Relaxed structures: RhCo2

In RhCo2, every Rh atom was replaced by Pd or Ag. Each began in the structure of RhCo2, and the atoms and the lattice relaxed within its symmetry.

RhCo2 (P-3m1), spin-polarized, relaxed in r2SCAN (VASP):
{"group": "P-3m1", "cell": {"a": 2.599, "c": 6.209}, "sites": [["Co", "2d", "1/3", "2/3", 0.3427], ["Rh", "1a", 0, 0, 0]]}

RhCo2 (P-3m1), spin-polarized, relaxed in vdW-DF-cx (SIESTA):
{"group": "P-3m1", "cell": {"a": 2.58, "c": 6.163}, "sites": [["Co", "2d", "1/3", "2/3", 0.3449], ["Rh", "1a", 0, 0, 0]]}

PdCo2 (P-3m1), spin-polarized, relaxed in PBE (VASP):
{"group": "P-3m1", "cell": {"a": 2.629, "c": 6.301}, "sites": [["Co", "2d", "1/3", "2/3", 0.3497], ["Pd", "1a", 0, 0, 0]]}

AgCo2 (P-3m1), spin-polarized, relaxed in r2SCAN (VASP):
{"group": "P-3m1", "cell": {"a": 2.638, "c": 6.515}, "sites": [["Ag", "1a", 0, 0, 0], ["Co", "2d", "1/3", "2/3", 0.3584]]}

AgCo2 (P-3m1), spin-polarized, relaxed in vdW-DF-cx (SIESTA):
{"group": "P-3m1", "cell": {"a": 2.63, "c": 6.418}, "sites": [["Ag", "1a", 0, 0, 0], ["Co", "2d", "1/3", "2/3", 0.358]]}

AgCo2 (P-3m1), held on the lattice of RhCo2, spin-polarized, relaxed in PBE (VASP):
{"group": "P-3m1", "cell": {"a": 2.606, "c": 6.245}, "sites": [["Ag", "1a", 0, 0, 0], ["Co", "2d", "1/3", "2/3", 0.3556]]}
